Relaxed structures: Pt2Si3

Biaxial strain was applied to Pt2Si3 in the (10-10) plane. Positive strain is tensile. The atoms and the rest of the lattice relaxed, so that the only stress is the imposed one.

Pt2Si3 (P63/mmc), relaxed in r2SCAN (VASP):
{"group": "P6_3/mmc", "cell": {"a": 3.91, "c": 12.018}, "sites": [["Pt", "4f", "1/3", "2/3", 0.137], ["Si", "2b", 0, 0, 0.25], ["Si", "4f", "1/3", "2/3", 0.5645]]}

Pt2Si3 (P63/mmc), relaxed in MS1 (VASP):
{"group": "P6_3/mmc", "cell": {"a": 3.906, "c": 11.93}, "sites": [["Pt", "4f", "1/3", "2/3", 0.1377], ["Si", "2b", 0, 0, 0.25], ["Si", "4f", "1/3", "2/3", 0.5661]]}

Pt2Si3 (P63/mmc), +1% biaxial strain in the (10-10) plane, relaxed in r2SCAN (VASP):
{"group": "Cmcm", "cell": {"a": 3.949, "b": 6.696, "c": 12.139}, "sites": [["Pt", "8f", 0, 0.3319, 0.6372], ["Si", "4c", 0, 0.005, 0.25], ["Si", "8f", 0, 0.3315, 0.0638]]}

Pt2Si3 (P63/mmc), +1% biaxial strain in the (10-10) plane, relaxed in PBEsol (VASP):
{"group": "Cmcm", "cell": {"a": 3.942, "b": 6.68, "c": 12.093}, "sites": [["Pt", "8f", 0, 0.3325, 0.6376], ["Si", "4c", 0, 0.0047, 0.25], ["Si", "8f", 0, 0.3309, 0.0647]]}

Pt2Si3 (P63/mmc), +1% biaxial strain in the (10-10) plane, relaxed in MS1 (VASP):
{"group": "Cmcm", "cell": {"a": 3.945, "b": 6.689, "c": 12.048}, "sites": [["Pt", "8f", 0, 0.3324, 0.6378], ["Si", "4c", 0, 0.0042, 0.25], ["Si", "8f", 0, 0.3311, 0.0656]]}

Pt2Si3 (P63/mmc), +2% biaxial strain in the (10-10) plane, relaxed in r2SCAN (VASP):
{"group": "Cmcm", "cell": {"a": 3.988, "b": 6.627, "c": 12.259}, "sites": [["Pt", "8f", 0, 0.3298, 0.6372], ["Si", "4c", 0, 0.0098, 0.25], ["Si", "8f", 0, 0.3303, 0.0633]]}

Pt2Si3 (P63/mmc), +2% biaxial strain in the (10-10) plane, relaxed in PBEsol (VASP):
{"group": "Cmcm", "cell": {"a": 3.981, "b": 6.606, "c": 12.213}, "sites": [["Pt", "8f", 0, 0.3308, 0.6378], ["Si", "4c", 0, 0.0093, 0.25], ["Si", "8f", 0, 0.3292, 0.0643]]}

Pt2Si3 (P63/mmc), +2% biaxial strain in the (10-10) plane, relaxed in MS1 (VASP):
{"group": "Cmcm", "cell": {"a": 3.984, "b": 6.62, "c": 12.167}, "sites": [["Pt", "8f", 0, 0.331, 0.638], ["Si", "4c", 0, 0.0084, 0.25], ["Si", "8f", 0, 0.3294, 0.0652]]}

Pt2Si3 (P63/mmc), +3% biaxial strain in the (10-10) plane, relaxed in r2SCAN (VASP):
{"group": "Cmcm", "cell": {"a": 4.027, "b": 6.564, "c": 12.379}, "sites": [["Pt", "8f", 0, 0.3275, 0.6372], ["Si", "4c", 0, 0.0142, 0.25], ["Si", "8f", 0, 0.3293, 0.063]]}

Pt2Si3 (P63/mmc), +3% biaxial strain in the (10-10) plane, relaxed in PBEsol (VASP):
{"group": "Cmcm", "cell": {"a": 4.02, "b": 6.538, "c": 12.333}, "sites": [["Pt", "8f", 0, 0.3285, 0.6378], ["Si", "4c", 0, 0.0138, 0.25], ["Si", "8f", 0, 0.328, 0.064]]}

Pt2Si3 (P63/mmc), +3% biaxial strain in the (10-10) plane, relaxed in MS1 (VASP):
{"group": "Cmcm", "cell": {"a": 4.023, "b": 6.556, "c": 12.286}, "sites": [["Pt", "8f", 0, 0.3291, 0.638], ["Si", "4c", 0, 0.0122, 0.25], ["Si", "8f", 0, 0.3281, 0.065]]}

Pt2Si3 (P63/mmc), +3% biaxial strain in the (10-10) plane, other dimensions held, relaxed in r2SCAN (VASP):
{"group": "Cmcm", "cell": {"a": 4.027, "b": 6.772, "c": 12.379}, "sites": [["Pt", "8f", 0, 0.332, 0.6365], ["Si", "4c", 0, 0.0064, 0.25], ["Si", "8f", 0, 0.3305, 0.064]]}

Pt2Si3 (P63/mmc), +3% biaxial strain in the (10-10) plane, other dimensions held, relaxed in PBEsol (VASP):
{"group": "Cmcm", "cell": {"a": 4.02, "b": 6.761, "c": 12.333}, "sites": [["Pt", "8f", 0, 0.3326, 0.6372], ["Si", "4c", 0, 0.0057, 0.25], ["Si", "8f", 0, 0.3298, 0.0651]]}

Pt2Si3 (P63/mmc), +3% biaxial strain in the (10-10) plane, other dimensions held, relaxed in MS1 (VASP):
{"group": "Cmcm", "cell": {"a": 4.023, "b": 6.765, "c": 12.286}, "sites": [["Pt", "8f", 0, 0.3324, 0.6374], ["Si", "4c", 0, 0.0055, 0.25], ["Si", "8f", 0, 0.3302, 0.066]]}
